Relaxed structures from a DFT study of Ru on Ga's site in GaSb (F-43m)

They can include metastable forms and reference structures, such as a clean host or a free molecule. Learned potentials proposed many of the starting structures, and made any amorphous part.

A periodic cell (Ga26RuSb27, charge -1), relaxed in r2SCAN+rVV10:
54
Lattice="9.157 0 -9.157 0 9.157 -9.157 9.157 9.157 0" pbc="T T T"
Ga 12.209 12.15 -18.246
Sb 16.928 16.961 -16.934
Sb 13.746 13.766 -16.795
Sb 10.762 10.516 -16.69
Ga 9.132 6.179 -15.309
Ga 15.268 12.237 -15.271
Ga 12.222 15.271 -15.251
Ga 9.226 12.159 -15.246
Sb 10.699 7.604 -13.713
Sb 7.64 10.69 -13.716
Sb 13.727 10.738 -13.742
Sb 10.684 13.769 -13.718
Sb 16.794 13.761 -13.745
Sb 13.738 16.821 -13.734
Ga 9.165 9.143 -12.202
Ga 6.122 12.226 -12.189
Ga 12.203 12.238 -12.197
Ga 15.253 15.269 -12.216
Sb 16.713 10.468 -10.773
Sb 10.664 4.48 -10.665
Sb 7.646 7.609 -10.669
Sb 13.71 7.604 -10.703
Sb 4.592 10.688 -10.673
Sb 10.681 10.689 -10.681
Sb 7.633 13.781 -10.683
Sb 13.732 13.759 -10.669
Sb 10.534 16.962 -10.543
Ga 9.158 6.042 -9.155
Ga 3.001 6.179 -9.178
Ga 6.111 9.142 -9.15
Ga 12.204 9.142 -9.163
Ga 15.276 12.137 -9.218
Ga 9.153 12.232 -9.16
Ru 9.163 0.254 -9.15
Ga 15.308 6.182 -9.13
Sb 7.651 4.479 -7.646
Sb 4.602 7.602 -7.615
Sb 10.669 7.61 -7.643
Sb 7.632 10.688 -7.633
Sb 13.722 10.686 -7.64
Sb 10.679 13.769 -7.633
Ga 6.143 0.027 -6.137
Ga 6.134 6.035 -6.134
Ga 9.149 9.142 -6.108
Ga 12.195 12.223 -6.12
Ga 3.15 9.111 -6.008
Sb 4.577 4.561 -4.578
Sb 7.61 7.604 -4.602
Sb 10.676 10.688 -4.594
Ga 5.993 9.114 -3.162
Ga 3.017 0.025 -3.016
Ga 3.021 6.035 -3.023
Ga 9.188 6.182 -3.009
Ga 9.094 12.144 -3.049

A periodic cell (Ga26RuSb27, charge -1, atomic moments summing to 1.4 μB), relaxed in r2SCAN+rVV10:
54
Lattice="9.157 0 -9.157 0 9.157 -9.157 9.157 9.157 0" pbc="T T T"
Ga 12.193 12.205 -18.284
Sb 16.877 16.778 -16.867
Sb 10.623 10.63 -16.841
Sb 13.73 13.739 -16.784
Ga 6.158 9.154 -15.31
Ga 12.19 9.21 -15.278
Ga 9.186 12.207 -15.276
Ga 15.253 12.211 -15.255
Ga 12.221 15.269 -15.251
Sb 10.694 7.634 -13.752
Sb 7.64 10.688 -13.744
Sb 13.734 10.685 -13.736
Sb 10.688 13.738 -13.742
Sb 16.777 13.742 -13.732
Sb 13.734 16.825 -13.736
Ga 12.215 6.119 -12.204
Ga 9.164 9.149 -12.22
Ga 15.281 9.211 -12.192
Ga 6.101 12.2 -12.21
Ga 12.216 12.212 -12.217
Ga 18.288 12.22 -12.199
Ga 9.168 15.256 -12.204
Ga 15.248 15.273 -12.218
Ga 12.157 18.311 -12.158
Sb 10.687 4.58 -10.683
Sb 7.629 7.634 -10.684
Sb 13.758 7.639 -10.689
Sb 4.566 10.685 -10.673
Sb 10.686 10.682 -10.687
Sb 7.626 13.728 -10.688
Sb 13.737 13.74 -10.688
Sb 16.844 10.642 -10.639
Sb 10.594 16.781 -10.599
Ga 9.156 6.098 -9.155
Ga 12.22 9.149 -9.161
Ga 9.159 12.21 -9.155
Ga 15.277 12.211 -9.182
Ga 12.201 15.261 -9.158
Ru 9.149 18.299 -9.161
Ga 6.094 9.149 -9.15
Ga 6.114 15.26 -9.147
Sb 7.627 4.578 -7.626
Sb 4.561 7.636 -7.62
Sb 10.683 7.633 -7.63
Sb 7.627 10.682 -7.628
Sb 13.749 10.685 -7.642
Sb 10.694 13.724 -7.62
Ga 3.062 3.039 -6.097
Ga 6.108 6.12 -6.1
Ga 9.152 9.15 -6.093
Ga 9.154 15.255 -6.106
Sb 4.58 4.581 -4.577
Sb 7.625 7.637 -4.557
Sb 10.672 10.689 -4.566

A periodic cell (Ga26RuSb27, charge +1), relaxed in r2SCAN+rVV10:
54
Lattice="9.157 0 -9.157 0 9.157 -9.157 9.157 9.157 0" pbc="T T T"
Sb 10.575 10.593 -16.9
Sb 13.711 13.703 -16.795
Sb 16.771 16.804 -16.793
Ga 12.187 9.166 -15.286
Sb 10.674 13.706 -13.758
Sb 10.682 7.637 -13.735
Sb 7.623 10.676 -13.725
Sb 13.722 10.704 -13.749
Sb 16.774 13.71 -13.733
Sb 13.724 16.747 -13.745
Ga 9.151 9.146 -12.206
Ga 15.262 9.171 -12.206
Ga 12.19 12.201 -12.21
Ga 15.263 15.249 -12.205
Sb 10.678 4.587 -10.695
Sb 7.627 7.622 -10.688
Sb 13.718 7.642 -10.697
Sb 4.593 10.675 -10.693
Sb 10.673 10.677 -10.687
Sb 7.629 13.735 -10.683
Sb 13.736 13.709 -10.696
Sb 10.676 16.806 -10.694
Sb 16.868 10.605 -10.598
Ga 9.151 6.101 -9.162
Ga 6.109 9.145 -9.163
Ga 12.192 9.147 -9.163
Ga 9.149 12.2 -9.165
Ru 9.138 18.186 -9.17
Ga 6.105 3.041 -9.125
Ga 3.061 6.106 -9.137
Sb 7.62 4.587 -7.635
Sb 4.582 7.636 -7.632
Sb 10.673 7.624 -7.639
Sb 7.627 10.677 -7.641
Sb 13.704 10.68 -7.636
Sb 10.664 13.737 -7.647
Ga 6.068 0.042 -6.085
Ga 9.117 3.032 -6.13
Ga 3.039 3.076 -6.114
Ga 0.013 6.106 -6.093
Ga 6.091 6.107 -6.097
Ga 12.19 6.085 -6.124
Ga 9.149 9.148 -6.119
Ga 6.106 12.201 -6.122
Sb 4.572 4.575 -4.584
Sb 7.616 7.642 -4.591
Sb 10.675 10.681 -4.605
Ga 3.071 0.041 -3.087
Ga 6.104 3.07 -3.056
Ga 3.057 6.108 -3.068
Ga 9.128 6.102 -3.079
Ga 0.024 3.041 -3.047
Ga 3.03 3.032 -0.048
Ga 6.076 6.102 -0.032

A periodic cell (Ga26RuSb27, charge -3), relaxed in r2SCAN+rVV10:
54
Lattice="9.157 0 -9.157 0 9.157 -9.157 9.157 9.157 0" pbc="T T T"
Ga 15.339 15.307 -18.256
Ga 12.218 12.192 -18.223
Sb 17.005 16.898 -16.984
Sb 10.683 10.608 -16.791
Sb 13.753 13.777 -16.785
Ga 15.372 18.305 -15.369
Ga 12.22 9.194 -15.257
Ga 9.259 12.201 -15.27
Ga 18.263 15.295 -15.325
Ga 15.244 12.222 -15.248
Ga 12.247 15.286 -15.242
Sb 10.694 7.608 -13.763
Sb 7.662 10.702 -13.759
Sb 16.771 13.782 -13.753
Sb 13.745 16.895 -13.75
Sb 13.743 10.678 -13.74
Sb 10.707 13.773 -13.738
Ga 12.189 6.088 -12.182
Ga 9.177 9.145 -12.23
Ga 15.267 9.192 -12.221
Ga 6.121 12.202 -12.208
Ga 12.237 12.223 -12.237
Ga 18.223 12.2 -12.23
Ga 9.229 15.298 -12.163
Ga 15.235 15.292 -12.247
Sb 10.679 4.505 -10.682
Sb 7.639 7.625 -10.684
Sb 13.771 7.609 -10.693
Sb 16.813 10.601 -10.698
Sb 4.569 10.697 -10.673
Sb 10.696 10.693 -10.696
Sb 7.631 13.763 -10.701
Sb 13.731 13.784 -10.707
Sb 10.495 16.897 -10.511
Ga 15.271 12.193 -9.274
Ru 9.173 0.193 -9.168
Ga 9.163 6.056 -9.166
Ga 12.233 9.143 -9.176
Ga 9.164 12.236 -9.16
Ga 12.151 15.304 -9.223
Ga 6.091 9.146 -9.148
Sb 7.641 4.51 -7.652
Sb 13.766 10.698 -7.667
Sb 4.558 7.609 -7.63
Sb 10.682 7.624 -7.642
Sb 7.628 10.691 -7.63
Sb 10.706 13.758 -7.623
Ga 6.135 6.086 -6.138
Ga 9.149 9.145 -6.092
Ga 12.221 12.196 -6.121
Sb 4.583 4.579 -4.581
Sb 7.631 7.606 -4.562
Sb 10.671 10.704 -4.576
Ga 12.121 9.148 -2.974

A periodic cell (Ga26RuSb27, charge -2, atomic moments summing to 0.7 μB), relaxed in r2SCAN+rVV10:
54
Lattice="9.157 0 -9.157 0 9.157 -9.157 9.157 9.157 0" pbc="T T T"
Ga 15.314 15.312 -18.263
Ga 12.208 12.164 -18.222
Sb 16.957 16.91 -16.952
Sb 13.742 13.765 -16.783
Sb 10.718 10.57 -16.723
Ga 6.173 9.15 -15.325
Ga 15.252 12.223 -15.253
Ga 18.267 15.31 -15.305
Ga 9.237 12.178 -15.239
Ga 12.229 15.275 -15.24
Sb 10.693 7.596 -13.728
Sb 7.64 10.685 -13.731
Sb 13.731 10.696 -13.734
Sb 10.693 13.768 -13.717
Sb 16.777 13.766 -13.74
Sb 13.731 16.853 -13.729
Ga 12.181 6.051 -12.174
Ga 9.167 9.138 -12.211
Ga 6.113 12.2 -12.188
Ga 12.22 12.225 -12.208
Ga 18.225 12.165 -12.21
Ga 9.204 15.309 -12.155
Ga 15.24 15.278 -12.222
Ga 12.135 18.31 -12.134
Sb 10.667 4.482 -10.667
Sb 7.643 7.61 -10.667
Sb 13.733 7.599 -10.691
Sb 16.752 10.54 -10.725
Sb 4.572 10.681 -10.658
Sb 10.684 10.684 -10.683
Sb 7.624 13.76 -10.684
Sb 13.727 13.768 -10.675
Sb 10.505 16.911 -10.513
Ga 9.157 6.036 -9.151
Ga 12.213 9.137 -9.163
Ga 9.159 12.23 -9.152
Ga 15.263 12.157 -9.235
Ga 12.15 15.314 -9.19
Ru 9.162 0.212 -9.145
Ga 6.099 9.134 -9.139
Sb 7.639 4.484 -7.638
Sb 4.576 7.599 -7.611
Sb 10.668 7.61 -7.638
Sb 7.628 10.684 -7.627
Sb 13.737 10.683 -7.639
Sb 10.688 13.758 -7.614
Ga 6.131 6.052 -6.126
Ga 9.141 9.135 -6.093
Ga 12.198 12.198 -6.107
Ga 3.098 9.144 -6.048
Sb 4.576 4.559 -4.573
Sb 7.615 7.597 -4.572
Sb 10.664 10.684 -4.572
Ga 6.05 9.146 -3.101

A periodic cell (Ga26RuSb27, atomic moments summing to 0.7 μB), relaxed in r2SCAN+rVV10:
54
Lattice="9.157 0 -9.157 0 9.157 -9.157 9.157 9.157 0" pbc="T T T"
Sb 10.674 10.574 -16.79
Sb 13.736 13.739 -16.786
Sb 16.836 16.866 -16.849
Ga 9.155 6.14 -15.27
Ga 9.179 12.185 -15.262
Ga 12.244 9.162 -15.227
Sb 10.694 7.631 -13.728
Sb 7.641 10.691 -13.716
Sb 13.734 10.716 -13.736
Sb 10.687 13.739 -13.733
Sb 16.784 13.737 -13.737
Sb 13.736 16.788 -13.735
Ga 6.107 6.106 -12.206
Ga 9.162 9.146 -12.2
Ga 15.222 9.158 -12.247
Ga 6.115 12.23 -12.197
Ga 12.203 12.217 -12.202
Sb 10.68 4.543 -10.677
Sb 7.641 7.618 -10.674
Sb 13.724 7.629 -10.694
Sb 16.796 10.556 -10.679
Sb 4.596 10.69 -10.672
Sb 10.68 10.686 -10.68
Sb 13.736 13.737 -10.683
Sb 7.636 13.759 -10.68
Sb 10.622 16.866 -10.634
Ru 9.157 0.031 -9.156
Ga 3.041 6.141 -9.151
Ga 9.159 6.075 -9.153
Ga 15.269 6.135 -9.156
Ga 6.114 9.146 -9.152
Ga 12.2 9.145 -9.161
Ga 9.156 12.22 -9.158
Ga 15.271 12.18 -9.164
Ga 3.048 12.184 -9.137
Sb 7.638 4.544 -7.632
Sb 4.589 7.631 -7.618
Sb 10.674 7.62 -7.636
Sb 7.633 10.686 -7.634
Sb 13.716 10.686 -7.638
Sb 10.676 13.756 -7.634
Ga 6.109 0.044 -6.103
Ga 3.044 3.073 -6.112
Ga 6.114 6.085 -6.109
Ga 12.21 6.105 -6.104
Ga 9.151 9.147 -6.11
Ga 6.11 12.217 -6.112
Sb 4.578 4.577 -4.578
Sb 7.621 7.629 -4.585
Sb 10.676 10.688 -4.596
Ga 3.053 0.044 -3.048
Ga 3.044 6.086 -3.044
Ga 9.165 6.134 -3.047
Ga 9.145 12.183 -3.044

A periodic cell (Ga63RuSb64, charge +1), relaxed in r2SCAN+rVV10:
128
Lattice="-12.2093 0 12.2093 0 12.2093 12.2093 -12.2093 12.2093 0" pbc="T T T"
Ga -3.038 3.041 0.024
Ga -6.102 6.102 0.01
Ga -9.158 9.169 0.016
Ga -0.023 3.039 3.034
Ga -9.176 12.21 3.032
Ga -3.067 0.032 3.064
Ga -6.111 3.065 3.058
Ga -9.159 6.111 3.052
Ga -3.061 6.111 3.061
Ga -12.199 9.17 3.051
Ga -6.103 9.156 3.058
Sb -4.581 4.582 4.581
Sb -7.633 7.633 4.577
Sb -10.681 10.69 4.582
Sb -13.733 13.736 4.587
Ga -6.105 0.02 6.104
Ga -9.154 3.063 6.101
Ga -3.057 3.062 6.107
Ga -12.202 6.102 6.108
Ga -6.106 6.112 6.104
Ga -0.011 6.102 6.1
Ga -15.26 9.156 6.11
Ga -9.152 9.156 6.106
Ga -3.059 9.157 6.103
Ga -12.206 12.208 6.113
Ga -6.105 12.212 6.104
Ga -9.161 15.263 6.102
Sb -7.629 4.582 7.629
Sb -10.685 7.635 7.632
Sb -4.578 7.633 7.632
Sb -13.736 10.684 7.632
Sb -7.633 10.688 7.631
Sb -16.785 13.737 7.633
Sb -10.681 13.743 7.632
Sb -13.737 16.789 7.633
Ga -9.147 0.031 9.144
Ga -9.15 6.111 9.148
Ga -6.108 9.158 9.15
Ga -12.191 3.039 9.174
Ga -6.101 3.063 9.151
Ga -15.26 6.101 9.16
Ga -3.053 6.11 9.155
Ga -18.309 9.157 9.16
Ga -12.21 9.158 9.159
Ga -0.016 9.168 9.155
Ga -15.26 12.209 9.159
Ga -9.158 12.211 9.157
Ga -3.034 12.212 9.176
Ga -12.21 15.263 9.158
Ga -6.104 15.263 9.159
Ga -9.158 18.314 9.158
Sb -10.684 4.588 10.681
Sb -13.737 7.632 10.681
Sb -7.633 7.636 10.684
Sb -16.786 10.685 10.683
Sb -10.683 10.686 10.682
Sb -4.586 10.691 10.68
Sb -19.829 13.736 10.683
Sb -13.736 13.739 10.683
Sb -7.633 13.743 10.68
Sb -16.785 16.79 10.682
Sb -10.68 16.79 10.68
Sb -13.732 19.841 10.686
Ga -9.172 3.041 12.181
Ga -12.21 6.112 12.209
Ga -6.109 6.102 12.197
Ga -15.259 9.158 12.209
Ga -9.161 9.158 12.209
Ga -3.056 9.166 12.19
Ga -18.305 12.209 12.212
Ga -12.21 12.21 12.209
Ga -6.115 12.209 12.206
Ga -15.261 15.263 12.209
Ga -9.159 15.263 12.209
Ga -12.21 18.308 12.209
Ru -12.206 24.353 12.213
Sb -22.977 13.665 13.646
Sb -13.736 4.588 13.736
Sb -16.786 7.635 13.734
Sb -10.682 7.633 13.737
Sb -19.834 10.69 13.738
Sb -13.736 10.686 13.736
Sb -7.635 10.685 13.735
Sb -16.786 13.742 13.738
Sb -10.684 13.74 13.736
Sb -4.591 13.738 13.734
Sb -19.855 16.775 13.734
Sb -13.738 16.79 13.738
Sb -7.635 16.791 13.736
Sb -16.788 19.842 13.74
Sb -10.689 19.842 13.732
Sb -13.714 22.947 13.704
Ga -9.162 6.1 15.257
Ga -12.209 9.158 15.259
Ga -6.113 9.157 15.258
Ga -15.261 12.211 15.261
Ga -9.16 12.21 15.26
Ga -18.317 15.262 15.258
Ga -12.21 15.263 15.261
Ga -15.261 18.313 15.261
Sb -13.735 7.636 16.787
Sb -16.787 10.688 16.787
Sb -10.683 10.685 16.786
Sb -19.851 13.742 16.776
Sb -13.739 13.743 16.787
Sb -7.634 13.738 16.786
Sb -22.895 16.775 16.774
Sb -16.791 16.79 16.79
Sb -10.683 16.791 16.785
Sb -19.843 19.836 16.785
Sb -13.739 19.843 16.786
Sb -16.79 22.882 16.789
Ga -9.16 9.156 18.307
Ga -12.213 12.209 18.306
Ga -15.261 15.263 18.316
Ga -18.315 18.315 18.313
Sb -13.739 10.69 19.835
Sb -10.686 13.738 19.831
Sb -19.838 16.79 19.837
Sb -22.889 19.842 19.84
Sb -16.787 19.837 19.841
Sb -19.84 22.883 19.838
Sb -16.778 13.743 19.851
Sb -13.736 16.775 19.854
Sb -16.775 16.775 22.893
Sb -19.842 19.843 22.889
Sb -22.921 22.944 22.92
Sb -13.648 13.66 22.985

A periodic cell (Ga63RuSb64, charge -2, atomic moments summing to 0.7 μB), relaxed in r2SCAN+rVV10:
128
Lattice="-12.2093 0 12.2093 0 12.2093 12.2093 -12.2093 12.2093 0" pbc="T T T"
Sb -4.577 4.568 4.576
Sb -7.634 7.628 4.576
Sb -10.675 10.67 4.568
Sb -13.721 13.738 4.566
Ga -6.105 0 6.105
Ga -6.106 6.099 6.104
Ga -9.171 9.148 6.112
Ga -12.201 12.199 6.091
Ga -6.105 12.212 6.106
Ga -15.249 15.248 6.099
Sb -7.634 4.568 7.633
Sb -10.685 7.607 7.641
Sb -4.577 7.626 7.633
Sb -13.731 10.681 7.631
Sb -7.628 10.676 7.629
Sb -16.786 13.734 7.635
Sb -10.683 13.735 7.627
Sb -13.732 16.791 7.626
Ga -9.184 6.057 9.183
Ga -12.213 9.141 9.16
Ga -6.112 9.147 9.17
Ga -15.26 12.2 9.16
Ga -9.153 12.209 9.153
Ga -18.324 15.246 9.173
Ga -12.202 15.266 9.156
Ga -15.253 18.311 9.167
Sb -10.696 4.508 10.699
Sb -13.73 7.61 10.69
Sb -7.642 7.607 10.684
Sb -16.79 10.682 10.69
Sb -10.683 10.679 10.683
Sb -4.566 10.669 10.675
Sb -19.858 13.737 10.701
Sb -13.735 13.739 10.684
Sb -7.627 13.735 10.683
Sb -16.794 16.789 10.687
Sb -10.684 16.803 10.685
Sb -13.744 19.86 10.674
Ru -12.216 0.22 12.203
Ga -12.21 6.055 12.21
Ga -15.259 9.142 12.206
Ga -9.161 9.141 12.213
Ga -18.331 12.199 12.22
Ga -12.21 12.206 12.21
Ga -6.09 12.199 12.2
Ga -15.263 15.266 12.217
Ga -9.156 15.265 12.203
Ga -18.303 18.322 12.228
Ga -12.21 18.346 12.21
Ga -15.202 21.421 12.247
Ga -21.386 15.216 12.285
Sb -13.551 23.014 13.568
Sb -13.72 4.507 13.725
Sb -16.778 7.608 13.735
Sb -10.69 7.61 13.731
Sb -19.857 10.671 13.745
Sb -13.737 10.68 13.737
Sb -7.631 10.681 13.73
Sb -16.793 13.735 13.737
Sb -10.685 13.739 13.735
Sb -4.562 13.733 13.721
Sb -19.838 16.797 13.741
Sb -13.735 16.803 13.736
Sb -7.626 16.79 13.732
Sb -16.774 19.871 13.73
Sb -10.677 19.863 13.745
Sb -22.862 13.617 13.782
Ga -15.236 6.057 15.235
Ga -18.309 9.148 15.248
Ga -6.097 15.246 15.246
Ga -12.25 21.413 15.215
Ga -15.173 24.405 15.178
Ga -12.207 9.141 15.259
Ga -21.31 12.221 15.323
Ga -15.267 12.208 15.267
Ga -9.16 12.201 15.259
Ga -24.346 15.223 15.256
Ga -18.314 15.27 15.272
Ga -12.217 15.266 15.264
Ga -21.35 18.322 15.277
Ga -15.267 18.333 15.265
Ga -9.169 18.312 15.25
Ga -18.299 21.378 15.267
Sb -13.736 7.607 16.778
Sb -16.792 10.676 16.791
Sb -10.689 10.681 16.788
Sb -19.806 13.747 16.823
Sb -13.737 13.735 16.792
Sb -7.634 13.734 16.784
Sb -22.884 16.801 16.795
Sb -16.784 16.8 16.785
Sb -10.687 16.791 16.793
Sb -19.831 19.865 16.796
Sb -13.736 19.865 16.778
Sb -16.756 22.927 16.757
Ga -15.25 9.147 18.307
Ga -12.219 12.198 18.328
Ga -9.172 15.247 18.32
Ga -21.356 15.271 18.317
Ga -15.271 15.269 18.314
Ga -24.4 18.324 18.327
Ga -18.314 18.32 18.315
Ga -12.232 18.322 18.303
Ga -21.361 21.377 18.328
Ga -15.269 21.375 18.303
Sb -16.82 13.745 19.809
Sb -19.843 16.801 19.846
Sb -13.742 16.798 19.836
Sb -16.796 19.861 19.836
Sb -13.744 10.668 19.852
Sb -10.698 13.735 19.853
Sb -22.896 19.869 19.854
Sb -19.873 22.928 19.874
Ga -15.319 12.218 21.308
Ga -12.277 15.226 21.372
Ga -18.313 15.27 21.359
Ga -21.362 18.333 21.365
Ga -15.277 18.317 21.353
Ga -24.381 21.416 21.42
Ga -18.329 21.376 21.363
Ga -21.454 24.406 21.454
Sb -13.777 13.637 22.839
Sb -16.79 16.795 22.889
Sb -19.853 19.867 22.899
Sb -23.07 23.013 23.069
Ga -15.247 15.219 24.351
Ga -18.325 18.321 24.399
Ga -21.423 21.417 24.38

A periodic cell (Ga63RuSb64, atomic moments summing to 0.7 μB), relaxed in r2SCAN+rVV10:
128
Lattice="-12.2093 0 12.2093 0 12.2093 12.2093 -12.2093 12.2093 0" pbc="T T T"
Ga -6.101 6.104 0.001
Ga -3.033 0.024 3.035
Ga -6.108 3.061 3.049
Ga -9.164 6.117 3.047
Ga -3.043 6.089 3.043
Ga -12.215 9.191 3.038
Ga -12.19 15.229 3.038
Ga -6.101 9.153 3.056
Ga -9.115 12.212 3.096
Sb -4.578 4.578 4.577
Sb -7.631 7.633 4.579
Sb -10.675 10.685 4.581
Sb -13.73 13.741 4.584
Ga -6.105 0.014 6.105
Ga -9.161 3.061 6.101
Ga -3.049 3.061 6.108
Ga -12.211 6.104 6.109
Ga -6.106 6.105 6.104
Ga -0.001 6.105 6.102
Ga -15.256 9.163 6.111
Ga -9.156 9.154 6.108
Ga -3.055 9.153 6.099
Ga -12.205 12.205 6.104
Sb -7.633 4.578 7.632
Sb -10.681 7.628 7.635
Sb -4.579 7.633 7.63
Sb -13.727 10.687 7.638
Sb -7.63 10.687 7.627
Sb -16.783 13.741 7.636
Sb -10.682 13.737 7.629
Sb -13.733 16.793 7.637
Ga -9.176 0.023 9.176
Ga -6.103 3.06 9.161
Ga -15.263 6.108 9.156
Ga -9.168 6.089 9.165
Ga -3.047 6.116 9.162
Ga -18.309 9.164 9.166
Ga -12.207 9.151 9.162
Ga -6.112 9.152 9.152
Ga -15.257 12.209 9.161
Ga -9.155 12.21 9.155
Ga -12.205 15.262 9.159
Ga -6.108 15.263 9.156
Ga -9.161 18.325 9.168
Sb -10.691 4.548 10.69
Sb -13.732 7.627 10.687
Sb -7.638 7.628 10.681
Sb -16.78 10.688 10.692
Sb -10.682 10.687 10.682
Sb -4.585 10.685 10.671
Sb -19.836 13.74 10.69
Sb -13.733 13.74 10.686
Sb -7.63 13.736 10.684
Sb -16.781 16.793 10.686
Sb -10.688 16.793 10.688
Sb -13.733 19.86 10.685
Ru -12.212 0.07 12.208
Ga -12.21 6.087 12.209
Ga -6.107 6.106 12.207
Ga -21.385 9.193 12.209
Ga -15.256 9.151 12.212
Ga -9.163 9.152 12.209
Ga -3.032 9.198 12.209
Ga -18.315 12.205 12.215
Ga -12.209 12.208 12.21
Ga -6.103 12.206 12.205
Ga -21.386 15.227 12.228
Ga -3.036 15.23 12.193
Ga -15.259 15.262 12.214
Ga -9.158 15.263 12.207
Ga -12.209 18.329 12.211
Sb -13.728 4.548 13.73
Sb -16.783 7.628 13.739
Sb -10.687 7.625 13.733
Sb -19.837 10.685 13.746
Sb -13.737 10.687 13.737
Sb -7.638 10.688 13.728
Sb -22.895 13.613 13.738
Sb -16.789 13.736 13.737
Sb -10.685 13.74 13.734
Sb -4.582 13.742 13.731
Sb -19.848 16.779 13.742
Sb -13.73 16.794 13.732
Sb -7.637 16.794 13.734
Sb -16.779 19.856 13.732
Sb -10.685 19.861 13.736
Sb -13.651 22.98 13.661
Ga -9.154 6.109 15.265
Ga -12.21 9.152 15.257
Ga -6.107 9.167 15.256
Ga -15.263 12.21 15.264
Ga -9.161 12.21 15.258
Ga -18.307 15.265 15.268
Ga -12.212 15.263 15.261
Ga -15.253 18.324 15.257
Sb -13.738 7.628 16.782
Sb -16.791 10.687 16.79
Sb -10.69 10.688 16.783
Sb -13.736 13.737 16.789
Sb -7.635 13.741 16.784
Sb -19.82 13.751 16.809
Sb -22.886 16.78 16.782
Sb -16.779 16.802 16.785
Sb -10.686 16.795 16.783
Sb -19.834 19.847 16.793
Sb -13.732 19.853 16.786
Sb -16.776 22.896 16.78
Ga -9.162 9.165 18.311
Ga -18.313 12.214 18.315
Ga -12.213 12.207 18.316
Ga -21.36 15.266 18.322
Ga -15.264 15.264 18.311
Ga -18.313 18.313 18.316
Sb -13.746 10.685 19.835
Sb -16.806 13.749 19.823
Sb -10.687 13.742 19.837
Sb -13.742 16.782 19.846
Sb -16.792 19.844 19.838
Sb -22.896 19.853 19.848
Sb -19.843 16.802 19.851
Sb -19.849 22.895 19.853
Ga -15.301 12.213 21.327
Ga -12.206 9.195 21.384
Ga -12.228 15.233 21.378
Sb -13.732 13.626 22.891
Sb -16.78 16.781 22.886
Sb -19.844 19.855 22.899
Sb -22.971 22.981 22.975

A periodic cell (Ga63RuSb64, charge -1), relaxed in r2SCAN+rVV10:
128
Lattice="-12.2093 0 12.2093 0 12.2093 12.2093 -12.2093 12.2093 0" pbc="T T T"
Ga -3.026 6.039 3.027
Ga -6.086 9.128 3.044
Ga -12.154 15.189 3.034
Ga -9.046 12.178 3.167
Sb -4.579 4.564 4.579
Sb -7.63 7.623 4.58
Sb -10.667 10.658 4.595
Sb -13.73 13.729 4.579
Ga -6.106 6.096 6.105
Ga -9.166 9.126 6.128
Ga -3.044 9.128 6.086
Ga -12.202 12.199 6.101
Ga -6.107 12.19 6.105
Ga -15.254 15.253 6.104
Ga -9.155 15.274 6.118
Ga -12.202 18.318 6.117
Sb -7.631 4.563 7.631
Sb -4.58 7.624 7.63
Sb -13.729 10.675 7.634
Sb -7.634 10.667 7.635
Sb -16.786 13.733 7.633
Sb -10.682 13.733 7.631
Sb -13.737 16.788 7.635
Sb -10.685 7.592 7.653
Ga -3.167 12.182 9.043
Ga -9.185 6.037 9.185
Ga -12.21 9.138 9.164
Ga -6.124 9.128 9.167
Ga -15.26 12.201 9.159
Ga -9.157 12.205 9.156
Ga -18.315 15.254 9.166
Ga -12.205 15.263 9.159
Ga -6.116 15.274 9.156
Ga -15.254 18.322 9.166
Sb -10.704 4.49 10.705
Sb -13.73 7.603 10.689
Sb -7.652 7.594 10.683
Sb -16.785 10.676 10.69
Sb -10.683 10.674 10.684
Sb -4.59 10.662 10.668
Sb -19.842 13.73 10.689
Sb -13.736 13.736 10.683
Sb -7.631 13.732 10.682
Sb -16.785 16.789 10.683
Sb -10.687 16.796 10.687
Sb -13.738 19.863 10.682
Ru -12.226 0.27 12.211
Ga -12.209 6.056 12.21
Ga -15.255 9.138 12.208
Ga -9.163 9.138 12.211
Ga -18.32 12.2 12.217
Ga -12.21 12.206 12.209
Ga -6.1 12.2 12.202
Ga -15.262 15.264 12.214
Ga -9.159 15.264 12.205
Ga -18.303 18.319 12.218
Ga -12.21 18.338 12.21
Ga -6.117 18.317 12.203
Ga -15.202 21.44 12.228
Ga -21.387 15.189 12.267
Sb -13.574 23.051 13.584
Sb -13.714 4.492 13.715
Sb -16.766 7.595 13.735
Sb -10.687 7.603 13.731
Sb -13.735 10.675 13.736
Sb -7.633 10.675 13.729
Sb -16.788 13.733 13.736
Sb -10.683 13.736 13.735
Sb -4.575 13.726 13.729
Sb -19.84 16.782 13.733
Sb -13.732 16.796 13.732
Sb -7.635 16.787 13.737
Sb -16.763 19.873 13.719
Sb -10.684 19.864 13.739
Sb -19.827 10.661 13.751
Sb -22.806 13.556 13.82
Ga -12.23 21.436 15.209
Ga -15.207 24.408 15.211
Ga -12.207 9.139 15.255
Ga -15.263 12.206 15.262
Ga -9.159 12.201 15.26
Ga -18.302 15.275 15.263
Ga -12.214 15.264 15.26
Ga -6.103 15.252 15.252
Ga -21.357 18.306 15.269
Ga -15.253 18.341 15.252
Ga -9.167 18.322 15.253
Ga -18.305 21.368 15.259
Sb -13.735 7.596 16.767
Sb -16.785 10.668 16.785
Sb -10.689 10.675 16.785
Sb -13.737 13.733 16.787
Sb -7.633 13.733 16.786
Sb -19.791 13.764 16.835
Sb -22.894 16.781 16.786
Sb -16.777 16.813 16.774
Sb -10.683 16.788 16.784
Sb -19.837 19.846 16.789
Sb -13.72 19.871 16.765
Sb -16.765 22.902 16.766
Ga -12.217 12.201 18.318
Ga -15.264 15.276 18.3
Ga -9.166 15.253 18.315
Ga -18.314 18.316 18.314
Ga -12.219 18.319 18.302
Ga -21.367 21.368 18.322
Ga -15.26 21.367 18.307
Ga -18.314 24.415 18.314
Sb -13.75 10.663 19.828
Sb -10.688 13.728 19.841
Sb -16.838 13.764 19.788
Sb -13.734 16.785 19.837
Sb -16.791 19.847 19.838
Sb -19.852 16.812 19.853
Sb -22.91 19.876 19.865
Sb -19.861 22.903 19.862
Ga -12.261 15.199 21.376
Ga -21.376 18.342 21.377
Ga -15.268 18.308 21.358
Ga -24.401 21.442 21.43
Ga -18.322 21.368 21.369
Ga -21.419 24.411 21.42
Sb -13.82 13.577 22.788
Sb -16.785 16.783 22.894
Sb -19.865 19.875 22.911
Sb -23.054 23.067 23.056
Ga -15.242 15.191 24.363
Ga -21.43 21.44 24.402
